Relaxed structures: PbSnSTe

In PbSnSTe, every Pb atom was replaced by Ge, Cd or Hg. Each began in the structure of PbSnSTe, and the atoms and the lattice relaxed within its symmetry.

CdSnSTe (R3m), unstable to distortion according to a learned potential, relaxed in PBE (VASP):
{"group": "R3m", "cell": {"a": 4.238, "c": 20.679}, "sites": [["Cd", "3a", 0, 0, 0.9867], ["S", "3a", 0, 0, 0.2587], ["Sn", "3a", 0, 0, 0.5065], ["Te", "3a", 0, 0, 0.748]]}

HgSnSTe (R3m), unstable to distortion according to a learned potential, relaxed in PBE (VASP):
{"group": "R3m", "cell": {"a": 4.255, "c": 20.475}, "sites": [["Hg", "3a", 0, 0, 0.9928], ["S", "3a", 0, 0, 0.2484], ["Sn", "3a", 0, 0, 0.5094], ["Te", "3a", 0, 0, 0.7495]]}

CdSnSTe (R3m), held on the lattice of PbSnSTe, relaxed in PBE (VASP):
{"group": "R3m", "cell": {"a": 4.387, "c": 21.595}, "sites": [["Cd", "3a", 0, 0, 0.9724], ["S", "3a", 0, 0, 0.2709], ["Sn", "3a", 0, 0, 0.5006], ["Te", "3a", 0, 0, 0.7562]]}
